Computed properties of ZnAg6Cl8 (Fm-3m)

ZnAg6Cl8 was built from MgAg6Cl8 (Fm-3m; itself made from Na6MgCl8 by substitution) by replacing Mg by Zn.

How was it computed?
VASP relaxed the cell in PBEsol, with PBE PAW potentials (Cl, Zn, Ag), a 450 eV cutoff, Gaussian smearing of 0.02 eV. That geometry also served for the hybrid HSE06@PBE (GPAW). A copy was also relaxed with the machine-learned potential PET-OMat-S.

Computing times, on virtual CPUs of a shared server
Method | k-points | One run
PBEsol (VASP) | 4×4×4 | not given
HSE06@PBE (GPAW) | 2×2×2 | 2.2 min on 4 CPUs
PET-OMat-S | n/a | under 1 s on 1 CPU
One run is the wall time to compute the 15-atom cell from scratch, at fixed geometry with those k-points, plus any analysis of its bands, orbitals and charges, which differs between methods.

What does the calculation predict?
Property | Method and value
Band gap (eV) | PBEsol gives 0.98, HSE06@PBE gives 2.62
Formation energy (eV/atom) | PBEsol gives −0.560, PET-OMat-S gives −0.711
Volume per atom (Å³) | PBEsol gives 21.16, PET-OMat-S gives 23.06
Bulk modulus (GPa) | PET-OMat-S gives 35
Harmonic-mean electron mass (m_e) | PBEsol gives 0.268
Harmonic-mean hole mass (m_e) | PBEsol gives 0.66

In PBEsol the gap is direct; the valence edge is mainly Ag d and Cl p; the conduction edge is mainly Ag s and Cl s. The tight-binding model GFN1-xTB disagrees on the harmonic-mean electron mass, giving 0.717 m_e.

What is known of its stability?
At 0 K, PET-OMat-S finds no imaginary vibration at the zone centre.

Where are the atoms?
Cubic, Fm-3m (No. 225), with a = 10.827 Å
Zn 4a (0, 0, 0)
Cl 8c (1/4, 1/4, 1/4), 24e (0, 0, 0.2283)
Ag 24d (0, 1/4, 1/4)

Zn has 6 Cl at 2.47 Å; Ag has 6 Cl at 2.71 to 2.72 Å.